Relaxed structures: TiS3

One point defect at a time was put into a sheet of TiS3: Ti-on-S antisite (4-fold site); Ti-on-S antisite (3-fold site); S-on-Ti antisite. The perfect cell has 32 atoms. Its lattice was held, and the atoms relaxed.

A sheet of TiS3, relaxed in HSE06:
32
Lattice="-5.0056 6.7934 0 -5.0056 -6.7934 0 0 0 18.7313" pbc="T T F"
S -6.019 -2.548 6.554
S -3.993 -2.548 6.554
S -8.998 0.849 6.554
S -6.019 0.849 6.554
S -3.993 0.849 6.554
S -1.013 0.849 6.554
S -6.019 4.246 6.554
S -3.993 4.246 6.554
Ti -5.006 -4.246 8.04
Ti -5.006 -0.849 8.04
Ti -5.006 2.548 8.04
Ti -5.006 5.944 8.04
S -7.508 -0.849 8.935
S -2.503 -0.849 8.935
S -7.508 2.548 8.935
S -2.503 2.548 8.935
S -5.006 -5.944 9.797
S -5.006 -2.548 9.797
S -5.006 0.849 9.797
S -5.006 4.246 9.797
Ti -7.508 -2.548 10.691
Ti -2.503 -2.548 10.691
Ti -7.508 0.849 10.691
Ti -2.503 0.849 10.691
S -6.496 -4.246 12.178
S -3.516 -4.246 12.178
S -8.521 -0.849 12.178
S -6.496 -0.849 12.178
S -3.516 -0.849 12.178
S -1.49 -0.849 12.178
S -6.496 2.548 12.178
S -3.516 2.548 12.178

A neutral Ti-on-S antisite (4-fold site) in a sheet of TiS3, 32-atom cell, spin-polarized, relaxed in HSE06:
32
Lattice="-5.0056 6.7934 0 -5.0056 -6.7934 0 0 0 18.7313" pbc="T T F"
S -6.025 -2.514 6.487
S -3.986 -2.514 6.487
S -8.991 0.849 6.533
S -6.021 0.849 6.531
S -3.99 0.849 6.531
S -1.02 0.849 6.533
S -6.025 4.213 6.487
S -3.986 4.213 6.487
Ti -5.006 -4.189 7.912
Ti -5.006 5.888 7.912
Ti -5.006 -0.847 7.998
Ti -5.006 2.545 7.998
S -7.548 -0.803 8.976
S -2.463 -0.803 8.976
S -7.548 2.502 8.976
S -2.463 2.502 8.976
S -5.006 -2.636 9.717
S -5.006 0.849 9.725
S -5.006 4.334 9.717
Ti -7.508 -2.548 10.744
Ti -2.503 -2.548 10.744
Ti -5.006 -5.944 10.842
Ti -7.106 0.849 10.93
Ti -2.905 0.849 10.93
S -6.438 -4.418 11.992
S -3.574 -4.418 11.992
S -8.579 -0.677 11.992
S -1.432 -0.677 11.992
S -6.061 -0.996 12.146
S -3.951 -0.996 12.146
S -6.061 2.694 12.146
S -3.951 2.694 12.146

A neutral Ti-on-S antisite (4-fold site) in a sheet of TiS3, 32-atom cell, spin-polarized, relaxed in PBEsol:
32
Lattice="-4.9006 6.7399 0 -4.9006 -6.7399 0 0 0 18.7313" pbc="T T F"
S -5.935 -2.476 6.499
S -3.866 -2.476 6.499
S -8.766 0.842 6.528
S -5.931 0.842 6.545
S -3.87 0.842 6.545
S -1.035 0.842 6.528
S -5.935 4.161 6.499
S -3.866 4.161 6.499
Ti -4.901 -4.155 7.899
Ti -4.901 5.84 7.899
Ti -4.901 -0.83 8.008
Ti -4.901 2.515 8.008
S -7.42 -0.79 8.97
S -2.381 -0.79 8.97
S -7.42 2.475 8.97
S -2.381 2.475 8.97
S -4.901 -2.62 9.744
S -4.901 0.842 9.746
S -4.901 4.305 9.744
Ti -4.901 -5.897 10.725
Ti -7.351 -2.527 10.745
Ti -2.45 -2.527 10.745
Ti -6.974 0.842 10.924
Ti -2.827 0.842 10.924
S -6.255 -4.368 11.991
S -3.546 -4.368 11.991
S -8.446 -0.687 11.991
S -1.355 -0.687 11.991
S -5.976 -0.985 12.151
S -3.825 -0.985 12.151
S -5.976 2.67 12.151
S -3.825 2.67 12.151

A neutral Ti-on-S antisite (4-fold site) in a sheet of TiS3, 32-atom cell, spin-polarized, relaxed in r2SCAN:
32
Lattice="-5.0384 6.8315 0 -5.0384 -6.8315 0 0 0 18.7313" pbc="T T F"
S -6.063 -2.527 6.464
S -4.014 -2.527 6.464
S -9.052 0.854 6.524
S -6.059 0.854 6.505
S -4.018 0.854 6.505
S -1.025 0.854 6.524
S -6.063 4.235 6.464
S -4.014 4.235 6.464
Ti -5.038 -4.205 7.904
Ti -5.038 5.913 7.904
Ti -5.038 -0.849 7.987
Ti -5.038 2.557 7.987
S -7.604 -0.807 8.973
S -2.473 -0.807 8.973
S -7.604 2.515 8.973
S -2.473 2.515 8.973
S -5.038 -2.644 9.717
S -5.038 0.854 9.722
S -5.038 4.352 9.717
Ti -7.558 -2.562 10.752
Ti -2.519 -2.562 10.752
Ti -5.038 -5.978 10.878
Ti -7.147 0.854 10.935
Ti -2.929 0.854 10.935
S -6.478 -4.439 12.01
S -3.599 -4.439 12.01
S -8.638 -0.684 12.01
S -1.439 -0.684 12.01
S -6.104 -0.996 12.166
S -3.973 -0.996 12.166
S -6.104 2.704 12.166
S -3.973 2.704 12.166

A neutral Ti-on-S antisite (3-fold site) in a sheet of TiS3, 32-atom cell, relaxed in HSE06:
32
Lattice="-5.0056 6.7934 0 -5.0056 -6.7934 0 0 0 18.7313" pbc="T T F"
S -6.312 0.849 6.267
S -6.16 -2.554 6.424
S -6.16 4.252 6.424
S -4.993 -5.944 6.537
S -4.142 -2.615 6.512
S -4.142 4.314 6.512
S -3.653 0.849 6.701
Ti -8.025 0.849 7.661
Ti -5.038 -0.718 7.803
Ti -5.038 2.416 7.803
Ti -5.314 -4.033 8.143
Ti -5.314 5.732 8.143
S -7.538 -0.959 8.898
S -2.604 -0.848 8.898
S -2.604 2.547 8.898
S -7.538 2.657 8.898
S -5.062 -5.944 9.726
S -5.066 0.849 9.699
S -5.049 -2.449 9.797
S -5.049 4.147 9.797
Ti -7.531 0.849 10.636
Ti -2.525 -2.571 10.72
Ti -7.531 -2.524 10.72
Ti -2.552 0.849 10.652
S -6.515 -4.264 12.134
S -1.509 -0.831 12.134
S -3.545 -4.27 12.191
S -8.55 -0.825 12.191
S -6.533 -0.844 12.203
S -3.53 -0.847 12.186
S -6.533 2.542 12.203
S -3.53 2.546 12.186

A neutral Ti-on-S antisite (3-fold site) in a sheet of TiS3, 32-atom cell, relaxed in PBEsol:
32
Lattice="-4.9006 6.7399 0 -4.9006 -6.7399 0 0 0 18.7313" pbc="T T F"
S -5.855 0.842 6.016
S -4.776 -5.897 6.515
S -6.079 -2.589 6.516
S -4.04 -2.538 6.484
S -4.04 4.223 6.484
S -6.079 4.274 6.516
S -3.761 0.842 6.671
Ti -7.604 0.842 7.424
Ti -5.008 -0.786 7.945
Ti -5.008 2.471 7.945
Ti -5.099 -4.043 8.143
Ti -5.099 5.728 8.143
S -7.412 -0.905 8.859
S -2.547 -0.802 8.884
S -2.547 2.487 8.884
S -7.412 2.59 8.859
S -5.003 -5.897 9.791
S -4.941 -2.438 9.832
S -4.978 0.842 9.784
S -4.941 4.123 9.832
Ti -7.428 0.842 10.649
Ti -7.397 -2.541 10.696
Ti -2.496 -2.513 10.696
Ti -2.519 0.842 10.71
S -6.37 -4.205 12.176
S -3.54 -4.219 12.163
S -3.517 -0.853 12.203
S -8.44 -0.836 12.163
S -6.399 -0.826 12.168
S -1.47 -0.85 12.176
S -6.399 2.511 12.168
S -3.517 2.538 12.203

A neutral Ti-on-S antisite (3-fold site) in a sheet of TiS3, 32-atom cell, relaxed in r2SCAN:
32
Lattice="-5.0384 6.8315 0 -5.0384 -6.8315 0 0 0 18.7313" pbc="T T F"
S -6.342 0.854 6.203
S -6.194 -2.577 6.416
S -6.194 4.284 6.416
S -5.039 -5.978 6.53
S -4.168 -2.621 6.493
S -4.168 4.329 6.493
S -3.691 0.854 6.684
Ti -8.068 0.854 7.575
Ti -5.081 -0.722 7.805
Ti -5.081 2.429 7.805
Ti -5.332 -4.051 8.152
Ti -5.332 5.759 8.152
S -7.592 -0.933 8.881
S -2.609 -0.842 8.892
S -7.592 2.641 8.881
S -2.609 2.55 8.892
S -5.107 0.854 9.711
S -5.095 -5.978 9.753
S -5.076 -2.454 9.806
S -5.076 4.162 9.806
Ti -7.582 -2.566 10.712
Ti -2.543 -2.557 10.712
Ti -7.589 0.854 10.672
Ti -2.558 0.854 10.67
S -6.562 -4.279 12.175
S -3.574 -4.284 12.193
S -6.586 -0.851 12.215
S -3.553 -0.853 12.211
S -8.612 -0.839 12.193
S -1.524 -0.844 12.175
S -6.586 2.559 12.215
S -3.553 2.561 12.211

A neutral S-on-Ti antisite in a sheet of TiS3, 32-atom cell, relaxed in HSE06:
32
Lattice="-5.0056 6.7934 0 -5.0056 -6.7934 0 0 0 18.7313" pbc="T T F"
S -6.005 -2.371 6.469
S -4.006 -2.371 6.469
S -9.012 0.673 6.469
S -1 0.673 6.469
S -6.02 0.924 6.546
S -3.991 0.924 6.546
S -6.02 4.171 6.546
S -3.991 4.171 6.546
Ti -5.006 -0.795 7.949
Ti -5.006 5.89 7.949
Ti -5.006 2.548 8.092
S -5.006 -4.246 8.322
S -7.508 -0.849 8.933
S -2.503 -0.849 8.933
S -7.307 2.548 9.03
S -2.704 2.548 9.03
S -5.006 -5.834 9.695
S -5.006 -2.658 9.695
S -5.006 0.762 9.833
S -5.006 4.333 9.833
Ti -7.601 -2.558 10.698
Ti -2.411 -2.558 10.698
Ti -7.416 0.859 10.698
Ti -2.595 0.859 10.698
S -6.541 -4.246 12.148
S -3.47 -4.246 12.148
S -6.494 -0.895 12.181
S -3.517 -0.895 12.181
S -8.523 -0.803 12.181
S -1.489 -0.803 12.181
S -6.454 2.548 12.266
S -3.557 2.548 12.266

A neutral S-on-Ti antisite in a sheet of TiS3, 32-atom cell, relaxed in PBEsol:
32
Lattice="-4.9006 6.7399 0 -4.9006 -6.7399 0 0 0 18.7313" pbc="T T F"
S -5.919 -2.399 6.517
S -3.883 -2.399 6.517
S -8.783 0.714 6.517
S -1.018 0.714 6.517
S -5.929 0.902 6.528
S -3.872 0.902 6.528
S -5.929 4.153 6.528
S -3.872 4.153 6.528
Ti -4.901 -0.782 7.96
Ti -4.901 2.527 8.044
Ti -4.901 5.837 7.96
S -4.901 -4.212 8.294
S -7.351 -0.842 8.917
S -2.45 -0.842 8.917
S -7.209 2.527 9.007
S -2.592 2.527 9.007
S -4.901 -5.832 9.735
S -4.901 -2.593 9.735
S -4.901 0.789 9.823
S -4.901 4.266 9.823
Ti -7.394 -2.539 10.697
Ti -2.407 -2.539 10.697
Ti -7.308 0.854 10.697
Ti -2.493 0.854 10.697
S -6.351 -4.212 12.174
S -3.45 -4.212 12.174
S -6.325 -0.863 12.173
S -3.476 -0.863 12.173
S -8.377 -0.822 12.173
S -1.424 -0.822 12.173
S -6.305 2.527 12.234
S -3.496 2.527 12.234

A neutral S-on-Ti antisite in a sheet of TiS3, 32-atom cell, relaxed in r2SCAN:
32
Lattice="-5.0384 6.8315 0 -5.0384 -6.8315 0 0 0 18.7313" pbc="T T F"
S -6.042 -2.361 6.424
S -4.034 -2.361 6.424
S -9.073 0.653 6.424
S -1.004 0.653 6.424
S -6.056 0.933 6.525
S -4.02 0.933 6.525
S -6.056 4.19 6.525
S -4.02 4.19 6.525
Ti -5.038 -0.8 7.94
Ti -5.038 5.924 7.94
Ti -5.038 2.562 8.096
S -5.038 -4.27 8.354
S -7.558 -0.854 8.928
S -2.519 -0.854 8.928
S -7.34 2.562 9.031
S -2.736 2.562 9.031
S -5.038 -5.875 9.71
S -5.038 -2.665 9.71
S -5.038 0.756 9.838
S -5.038 4.368 9.838
Ti -7.653 -2.57 10.705
Ti -2.424 -2.57 10.705
Ti -7.462 0.863 10.705
Ti -2.614 0.863 10.705
S -6.588 -4.27 12.167
S -3.489 -4.27 12.167
S -6.54 -0.901 12.205
S -3.536 -0.901 12.205
S -8.575 -0.807 12.205
S -1.502 -0.807 12.205
S -6.499 2.562 12.292
S -3.578 2.562 12.292
